Relaxed structures: In3AlN3P

In In3AlN3P, every P atom was replaced by As or Sb. Each began in the structure of In3AlN3P, and the atoms and the lattice relaxed within its symmetry.

In3AlN3As (Pm), held on the lattice of In3AlN3P, relaxed in PBEsol (VASP):
{"group": "Pm", "cell": {"a": 5.752, "b": 3.537, "c": 6.349, "beta": 90.65}, "sites": [["Al", "1a", 0.0145, 0, 0.165], ["As", "1b", 0.3758, 0.5, 0.648], ["In", "1a", 0.5223, 0, 0.8864], ["In", "1b", 0.5265, 0.5, 0.2851], ["In", "1b", 0.9359, 0.5, 0.6685], ["N", "1a", 0.3458, 0, 0.1757], ["N", "1a", 0.8938, 0, 0.8777], ["N", "1b", 0.9055, 0.5, 0.2936]]}
